Crystal record: KSrMnO3 (Cmce)

The starting structure is that of KBaFeO3 (Cmce), with Fe replaced by Mn, and Ba replaced by Sr.

Method
VASP relaxed the atoms and the lattice in PBE+U, with PBE PAW potentials (O, K_sv, Mn_pv, Sr_sv), a 520 eV cutoff, Gaussian smearing of 0.05 eV, U = 3.9 eV on Mn d and 5×5×2 k-points along the computed cell's own vectors. r2SCAN was run once at that geometry, with no U, from the same starting spins. The spins are collinear and spin–orbit coupling is left out, so no moment has an orbital part. An atom's moment is the part within a sphere round it, so the atoms' moments needn't add up to the cell's. In a test, such moments on V to Ni lay typically 0.2 to 0.4 μB from measured ordered moments. In a test, a search of spin orders like the one below ended with antiparallel spins for three in four known antiferromagnets, and with parallel ones for seven in eight ferromagnets.

Computing times, on virtual CPUs of a shared server
Method | k-points | Work | Runs | Total CPU time
PBE+U (VASP) | 5×5×2 | 1 cell of 24 atoms, relaxed | 8 | 7.2 h
r2SCAN (VASP) | 5×5×2 | 1 cell of 24 atoms, fixed geometry | 1 | 2 h
A total includes any relaxation, mostly from another method's geometry, and further runs for band edges, spin states, other properties or references, whose cells and meshes can differ.

A machine-learned potential finds that the relaxed structure, once disturbed, distorts and gains about 27 meV per atom or more. The PBE+U formation energy is against the pure elements, each relaxed by the same method but with no U on Mn. It includes the fitted corrections of Wang et al. (2021) that the Materials Project uses: −0.687 eV for each O and −1.668 eV for each Mn. In a test on known compounds, such values lay typically 0.05 eV per atom from measured enthalpies, and over 0.18 in one case of ten. It doesn't show whether the crystal is stable against other compounds.

Structure
The crystal is orthorhombic (Cmce). Its 24-atom cell in JSON:
{"lattice_angstrom": [[2.8498, -5.7284, 0.0], [2.8498, 5.7284, 0.0], [0.0, 0.0, 12.3739]], "species": ["O", "O", "O", "O", "O", "O", "O", "O", "O", "O", "O", "O", "K", "K", "K", "K", "Mn", "Mn", "Mn", "Mn", "Sr", "Sr", "Sr", "Sr"], "fractional": [[0.4481, 0.0519, 0.25], [0.0519, 0.4481, 0.75], [0.5519, 0.9481, 0.75], [0.9481, 0.5519, 0.25], [0.9267, 0.0733, 0.3804], [0.0733, 0.9267, 0.6196], [0.5733, 0.4267, 0.8804], [0.174, 0.826, 0.0383], [0.674, 0.326, 0.4617], [0.326, 0.674, 0.5383], [0.826, 0.174, 0.9617], [0.4267, 0.5733, 0.1196], [0.9656, 0.0344, 0.1449], [0.0344, 0.9656, 0.8551], [0.5344, 0.4656, 0.6449], [0.4656, 0.5344, 0.3551], [0.734, 0.266, 0.8368], [0.234, 0.766, 0.6632], [0.266, 0.734, 0.1632], [0.766, 0.234, 0.3368], [0.1399, 0.8601, 0.4223], [0.3601, 0.6399, 0.9223], [0.6399, 0.3601, 0.0777], [0.8601, 0.1399, 0.5777]]}

Spin moments in μB, in the same order of atoms:
PBE+U: 0.04 −0.04 −0.04 0.04 0.00 0.00 0.00 0.05 0.05 −0.05 −0.05 0.00 0.00 0.00 0.00 0.00 3.89 3.89 −3.89 −3.89 0.00 0.00 0.00 0.00
r2SCAN: −0.03 0.03 0.03 −0.03 −0.06 0.06 0.06 −0.03 −0.03 0.03 0.03 −0.06 0.00 0.00 0.00 0.00 3.63 3.63 −3.63 −3.63 −0.01 0.01 −0.01 0.01

Results
Net spin moment of the 24-atom cell: PBE+U gives 0.00 μB, r2SCAN gives 0.00 μB
Formation energy: PBE+U gives −2.247 eV/atom
Volume: PBE+U gives 16.83 Å³ per atom

In PBE+U the state given has antiparallel spins that cancel, and a gap at the computed k-points. Its spins started with sizes of 5 μB on Mn. The crystal was first relaxed from a start with parallel spins, and two other patterns of signs were then tried at that geometry. The lower lay 2 meV per atom of Mn below the first state, so it was relaxed in its turn and is the one given. The first had parallel spins, with a net moment of 16.00 μB for this cell. So small a difference leaves the true order open. The relaxation kept the symmetry of the atoms and their starting spins. Any distortions of under 0.02 Å were then averaged out.